Rb2ScSbSe4 (P2/m)

This crystal was built from K2ScSbTe4 (P2/m) by replacing K by Rb, then replacing Te by Se.

The geometry is from r2SCAN (VASP, 450 eV cutoff) under symmetry constraints. Values from the hybrid HSE06 (VASP), PBEsol (VASP) and the machine-learned potential SevenNet-0 follow a separate relaxation.

Computing times, on virtual CPUs of a shared Intel Xeon server
Method | k-points | One run
r2SCAN (VASP) | 4×6×3 | not given
r2SCAN (GPAW) | 4×6×3 | 12 min on 8 CPUs
PBEsol (VASP) | 4×6×3 | not given
SCAN (GPAW) | 4×6×3 | 10 min on 2 CPUs
TASK (GPAW) | 4×6×3 | 5.3 min on 2 CPUs
DD-r2SCANH (VASP) | 2×3×2 | not given
HSE06 (VASP) | 2×4×2 | not given
SevenNet-0 | n/a | under 1 s on 1 CPU
One run is the wall time to compute the 8-atom cell from scratch, at fixed geometry with those k-points, plus any analysis of its bands, orbitals and charges, which differs between methods. One run of DD-r2SCANH (VASP) leaves out the run for its permittivity. Semilocal runs correct the energies, forces and stresses of HSE06 (VASP) for a coarse k-mesh, and a single run's time leaves them out.

Spin-orbit coupling is left out of the properties listed below, though the crystal holds Sb. The HSE06 k-mesh is coarse, which can put its gap about 0.05 eV off.

Property | r2SCAN | HSE06 | PBEsol | SevenNet-0
Band gap (eV) | 1.54 | 1.84 | 1.27 | n/a
Formation energy (eV/atom) | −1.316 | −1.254 | −1.141 | −1.136
Volume per atom (Å³) | 29.36 | 29.21 | 28.44 | 30.25
Mean static permittivity | n/a | n/a | 22.7 | n/a
Bulk modulus (GPa) | 40 | n/a | 40 | 31
Harmonic-mean electron mass (m_e) | 0.363 | 0.330 | 0.331 | n/a
Long-wavelength refractive index | n/a | n/a | 2.92 | n/a
Shear modulus (GPa) | 24 | n/a | 24 | 15

In r2SCAN the gap is indirect; the valence edge is mainly Se p and Sb s.

At 0 K, PBEsol finds no imaginary vibration at the zone centre, though SevenNet-0 finds it unstable, with imaginary vibration at the zone centre (down to 33i cm⁻¹).

The crystal is monoclinic (P2/m). Its primitive cell in POSCAR format:
Rb2ScSbSe4
1.0
7.222 0 0.0051
0 4.1203 0
-2.3412 0 7.8909
Rb Sc Sb Se
2 1 1 4
Direct
0 0 0
0.5 0.5 0
0 0.5 0.5
0.5 0 0.5
0.2184 0 0.6879
0.7816 0 0.3121
0.2556 0.5 0.3068
0.7444 0.5 0.6932

Rb has 6 Se at 3.37 to 3.47 Å; Sc has 6 Se at 2.76 to 2.78 Å; Sb has 6 Se at 2.88 Å.